Relaxed structures: Ir5Ni3

Biaxial strain was applied to Ir5Ni3 in the (001) plane. Positive strain is tensile. The atoms and the rest of the lattice relaxed, so that the only stress is the imposed one.

Ir5Ni3 (I-4m2), relaxed in r2SCAN:
{"group": "I-4m2", "cell": {"a": 3.711, "c": 15.066}, "sites": [["Ir", "2a", 0, 0, 0], ["Ir", "4e", 0, 0, 0.2539], ["Ir", "4f", 0, 0.5, 0.1214], ["Ni", "2b", 0, 0, 0.5], ["Ni", "4f", 0, 0.5, 0.6261]]}

Ir5Ni3 (I-4m2), relaxed in HSE06:
{"group": "I-4m2", "cell": {"a": 3.677, "c": 15.169}, "sites": [["Ir", "2a", 0, 0, 0], ["Ir", "4e", 0, 0, 0.2555], ["Ir", "4f", 0, 0.5, 0.1225], ["Ni", "2b", 0, 0, 0.5], ["Ni", "4f", 0, 0.5, 0.6235]]}

Ir5Ni3 (I-4m2), -0.8% biaxial strain in the (001) plane, relaxed in r2SCAN:
{"group": "I-4m2", "cell": {"a": 3.681, "c": 15.193}, "sites": [["Ir", "2a", 0, 0, 0], ["Ir", "4e", 0, 0, 0.2544], ["Ir", "4f", 0, 0.5, 0.1215], ["Ni", "2b", 0, 0, 0.5], ["Ni", "4f", 0, 0.5, 0.6256]]}

Ir5Ni3 (I-4m2), -0.8% biaxial strain in the (001) plane, relaxed in PBEsol:
{"group": "I-4m2", "cell": {"a": 3.671, "c": 15.111}, "sites": [["Ir", "2a", 0, 0, 0], ["Ir", "4e", 0, 0, 0.2539], ["Ir", "4f", 0, 0.5, 0.1215], ["Ni", "2b", 0, 0, 0.5], ["Ni", "4f", 0, 0.5, 0.626]]}

Ir5Ni3 (I-4m2), -0.8% biaxial strain in the (001) plane, relaxed in HSE06:
{"group": "I-4m2", "cell": {"a": 3.648, "c": 15.295}, "sites": [["Ir", "2a", 0, 0, 0], ["Ir", "4e", 0, 0, 0.256], ["Ir", "4f", 0, 0.5, 0.1224], ["Ni", "2b", 0, 0, 0.5], ["Ni", "4f", 0, 0.5, 0.6232]]}

Ir5Ni3 (I-4m2), -1.6% biaxial strain in the (001) plane, relaxed in r2SCAN:
{"group": "I-4m2", "cell": {"a": 3.652, "c": 15.322}, "sites": [["Ir", "2a", 0, 0, 0], ["Ir", "4e", 0, 0, 0.255], ["Ir", "4f", 0, 0.5, 0.1215], ["Ni", "2b", 0, 0, 0.5], ["Ni", "4f", 0, 0.5, 0.625]]}

Ir5Ni3 (I-4m2), -1.6% biaxial strain in the (001) plane, relaxed in PBEsol:
{"group": "I-4m2", "cell": {"a": 3.642, "c": 15.235}, "sites": [["Ir", "2a", 0, 0, 0], ["Ir", "4e", 0, 0, 0.2544], ["Ir", "4f", 0, 0.5, 0.1215], ["Ni", "2b", 0, 0, 0.5], ["Ni", "4f", 0, 0.5, 0.6255]]}

Ir5Ni3 (I-4m2), -1.6% biaxial strain in the (001) plane, relaxed in HSE06:
{"group": "I-4m2", "cell": {"a": 3.618, "c": 15.423}, "sites": [["Ir", "2a", 0, 0, 0], ["Ir", "4e", 0, 0, 0.2566], ["Ir", "4f", 0, 0.5, 0.1223], ["Ni", "2b", 0, 0, 0.5], ["Ni", "4f", 0, 0.5, 0.6229]]}

Ir5Ni3 (I-4m2), -2.4% biaxial strain in the (001) plane, relaxed in r2SCAN:
{"group": "I-4m2", "cell": {"a": 3.622, "c": 15.456}, "sites": [["Ir", "2a", 0, 0, 0], ["Ir", "4e", 0, 0, 0.2557], ["Ir", "4f", 0, 0.5, 0.1215], ["Ni", "2b", 0, 0, 0.5], ["Ni", "4f", 0, 0.5, 0.6244]]}

Ir5Ni3 (I-4m2), -2.4% biaxial strain in the (001) plane, relaxed in PBEsol:
{"group": "I-4m2", "cell": {"a": 3.612, "c": 15.365}, "sites": [["Ir", "2a", 0, 0, 0], ["Ir", "4e", 0, 0, 0.255], ["Ir", "4f", 0, 0.5, 0.1214], ["Ni", "2b", 0, 0, 0.5], ["Ni", "4f", 0, 0.5, 0.625]]}

Ir5Ni3 (I-4m2), -2.4% biaxial strain in the (001) plane, relaxed in HSE06:
{"group": "I-4m2", "cell": {"a": 3.589, "c": 15.552}, "sites": [["Ir", "2a", 0, 0, 0], ["Ir", "4e", 0, 0, 0.2572], ["Ir", "4f", 0, 0.5, 0.1221], ["Ni", "2b", 0, 0, 0.5], ["Ni", "4f", 0, 0.5, 0.6227]]}

Ir5Ni3 (I-4m2), -2.4% biaxial strain in the (001) plane, other dimensions held, relaxed in r2SCAN:
{"group": "I-4m2", "cell": {"a": 3.622, "c": 15.067}, "sites": [["Ir", "2a", 0, 0, 0], ["Ir", "4e", 0, 0, 0.2542], ["Ir", "4f", 0, 0.5, 0.1214], ["Ni", "2b", 0, 0, 0.5], ["Ni", "4f", 0, 0.5, 0.6249]]}

Ir5Ni3 (I-4m2), -2.4% biaxial strain in the (001) plane, other dimensions held, relaxed in PBEsol:
{"group": "I-4m2", "cell": {"a": 3.612, "c": 14.988}, "sites": [["Ir", "2a", 0, 0, 0], ["Ir", "4e", 0, 0, 0.2539], ["Ir", "4f", 0, 0.5, 0.1213], ["Ni", "2b", 0, 0, 0.5], ["Ni", "4f", 0, 0.5, 0.6252]]}

Ir5Ni3 (I-4m2), -2.4% biaxial strain in the (001) plane, other dimensions held, relaxed in HSE06:
{"group": "I-4m2", "cell": {"a": 3.589, "c": 15.168}, "sites": [["Ir", "2a", 0, 0, 0], ["Ir", "4e", 0, 0, 0.2557], ["Ir", "4f", 0, 0.5, 0.1221], ["Ni", "2b", 0, 0, 0.5], ["Ni", "4f", 0, 0.5, 0.623]]}
